Relaxed structures: NiCu

Biaxial strain was applied to NiCu in the (001) plane. Positive strain is tensile. The atoms and the rest of the lattice relaxed, so that the only stress is the imposed one.

NiCu (P4/mmm), -0.8% biaxial strain in the (001) plane, relaxed in PBEsol (VASP):
{"group": "P4/mmm", "cell": {"a": 2.447, "c": 3.586}, "sites": [["Cu", "1a", 0, 0, 0], ["Ni", "1d", 0.5, 0.5, 0.5]]}

NiCu (P4/mmm), -0.8% biaxial strain in the (001) plane, relaxed in r2SCAN (our DFT code):
{"group": "P4/mmm", "cell": {"a": 2.451, "c": 3.598}, "sites": [["Cu", "1a", 0, 0, 0], ["Ni", "1d", 0.5, 0.5, 0.5]]}

NiCu (P4/mmm), -0.8% biaxial strain in the (001) plane, relaxed in LDA (CP2K):
{"group": "P4/mmm", "cell": {"a": 2.416, "c": 3.58}, "sites": [["Cu", "1a", 0, 0, 0], ["Ni", "1d", 0.5, 0.5, 0.5]]}

NiCu (P4/mmm), -1.6% biaxial strain in the (001) plane, relaxed in PBEsol (VASP):
{"group": "P4/mmm", "cell": {"a": 2.427, "c": 3.623}, "sites": [["Cu", "1a", 0, 0, 0], ["Ni", "1d", 0.5, 0.5, 0.5]]}

NiCu (P4/mmm), -1.6% biaxial strain in the (001) plane, relaxed in r2SCAN (our DFT code):
{"group": "P4/mmm", "cell": {"a": 2.431, "c": 3.635}, "sites": [["Cu", "1a", 0, 0, 0], ["Ni", "1d", 0.5, 0.5, 0.5]]}

NiCu (P4/mmm), -1.6% biaxial strain in the (001) plane, relaxed in LDA (CP2K):
{"group": "P4/mmm", "cell": {"a": 2.396, "c": 3.616}, "sites": [["Cu", "1a", 0, 0, 0], ["Ni", "1d", 0.5, 0.5, 0.5]]}

NiCu (P4/mmm), -2.4% biaxial strain in the (001) plane, relaxed in PBEsol (VASP):
{"group": "P4/mmm", "cell": {"a": 2.408, "c": 3.658}, "sites": [["Cu", "1a", 0, 0, 0], ["Ni", "1d", 0.5, 0.5, 0.5]]}

NiCu (P4/mmm), -2.4% biaxial strain in the (001) plane, relaxed in PBE (Quantum ESPRESSO) (doubtful):
{"group": "P4/mmm", "cell": {"a": 2.447, "c": 3.71}, "sites": [["Cu", "1a", 0, 0, 0], ["Ni", "1d", 0.5, 0.5, 0.5]]}

NiCu (P4/mmm), -2.4% biaxial strain in the (001) plane, relaxed in r2SCAN (our DFT code):
{"group": "P4/mmm", "cell": {"a": 2.411, "c": 3.67}, "sites": [["Cu", "1a", 0, 0, 0], ["Ni", "1d", 0.5, 0.5, 0.5]]}

NiCu (P4/mmm), -2.4% biaxial strain in the (001) plane, relaxed in LDA (CP2K):
{"group": "P4/mmm", "cell": {"a": 2.377, "c": 3.652}, "sites": [["Cu", "1a", 0, 0, 0], ["Ni", "1d", 0.5, 0.5, 0.5]]}

NiCu (P4/mmm), -2.4% biaxial strain in the (001) plane, other dimensions held, relaxed in PBEsol (VASP):
{"group": "P4/mmm", "cell": {"a": 2.408, "c": 3.548}, "sites": [["Cu", "1a", 0, 0, 0], ["Ni", "1d", 0.5, 0.5, 0.5]]}

NiCu (P4/mmm), -2.4% biaxial strain in the (001) plane, other dimensions held, relaxed in r2SCAN (our DFT code):
{"group": "P4/mmm", "cell": {"a": 2.411, "c": 3.559}, "sites": [["Cu", "1a", 0, 0, 0], ["Ni", "1d", 0.5, 0.5, 0.5]]}

NiCu (P4/mmm), -2.4% biaxial strain in the (001) plane, other dimensions held, relaxed in LDA (CP2K):
{"group": "P4/mmm", "cell": {"a": 2.377, "c": 3.541}, "sites": [["Cu", "1a", 0, 0, 0], ["Ni", "1d", 0.5, 0.5, 0.5]]}
